Relaxed structures: SiGe

In SiGe, one Ge atom in 18 (site 3 of 6) was replaced by C, S or As. All runs used one cell of 36 atoms, in which the atoms and the lattice relaxed.

C substituting for Ge (site 3 of 6) in SiGe (P3m1), 1 in 18, relaxed in LDA (GPAW):
{"group": "P31m", "cell": {"a": 6.641, "c": 18.99}, "sites": [["C", "1a", 0, 0, 0.646], ["Ge", "1a", 0, 0, 0.9824], ["Ge", "2b", "1/3", "2/3", 0.6468], ["Ge", "2b", "1/3", "2/3", 0.9731], ["Ge", "3c", 0, 0.3214, 0.8063], ["Ge", "3c", 0, 0.3233, 0.4858], ["Ge", "3c", 0, 0.3266, 0.3571], ["Ge", "3c", 0, 0.3376, 0.1459], ["Si", "1a", 0, 0, 0.1862], ["Si", "1a", 0, 0, 0.3091], ["Si", "1a", 0, 0, 0.5422], ["Si", "1a", 0, 0, 0.8581], ["Si", "2b", "1/3", "2/3", 0.1918], ["Si", "2b", "1/3", "2/3", 0.3155], ["Si", "2b", "1/3", "2/3", 0.5222], ["Si", "2b", "1/3", "2/3", 0.8461], ["Si", "3c", 0, 0.2812, 0.6802], ["Si", "3c", 0, 0.3387, 0.0198]]}

S substituting for Ge (site 3 of 6) in SiGe (P3m1), 1 in 18, relaxed in LDA (GPAW):
{"group": "P31m", "cell": {"a": 6.726, "c": 19.192}, "sites": [["Ge", "1a", 0, 0, 0.02], ["Ge", "2b", "1/3", "2/3", 0.0213], ["Ge", "2b", "1/3", "2/3", 0.356], ["Ge", "3c", 0, 0.3316, 0.6473], ["Ge", "3c", 0, 0.332, 0.1879], ["Ge", "3c", 0, 0.3331, 0.519], ["Ge", "3c", 0, 0.3342, 0.8536], ["S", "1a", 0, 0, 0.354], ["Si", "1a", 0, 0, 0.1451], ["Si", "1a", 0, 0, 0.4775], ["Si", "1a", 0, 0, 0.6901], ["Si", "1a", 0, 0, 0.8121], ["Si", "2b", "1/3", "2/3", 0.1467], ["Si", "2b", "1/3", "2/3", 0.4793], ["Si", "2b", "1/3", "2/3", 0.6888], ["Si", "2b", "1/3", "2/3", 0.8109], ["Si", "3c", 0, 0.3341, 0.9787], ["Si", "3c", 0, 0.3387, 0.3117]]}

As substituting for Ge (site 3 of 6) in SiGe (P3m1), 1 in 18, relaxed in LDA (GPAW):
{"group": "P31m", "cell": {"a": 6.732, "c": 19.21}, "sites": [["As", "1a", 0, 0, 0.3535], ["Ge", "1a", 0, 0, 0.0202], ["Ge", "2b", "1/3", "2/3", 0.0209], ["Ge", "2b", "1/3", "2/3", 0.3552], ["Ge", "3c", 0, 0.6658, 0.52], ["Ge", "3c", 0, 0.6662, 0.8537], ["Ge", "3c", 0, 0.6674, 0.6478], ["Ge", "3c", 0, 0.6675, 0.1871], ["Si", "1a", 0, 0, 0.1451], ["Si", "1a", 0, 0, 0.4799], ["Si", "1a", 0, 0, 0.6899], ["Si", "1a", 0, 0, 0.812], ["Si", "2b", "1/3", "2/3", 0.1459], ["Si", "2b", "1/3", "2/3", 0.4792], ["Si", "2b", "1/3", "2/3", 0.6893], ["Si", "2b", "1/3", "2/3", 0.8113], ["Si", "3c", 0, 0.6622, 0.3113], ["Si", "3c", 0, 0.6663, 0.9787]]}
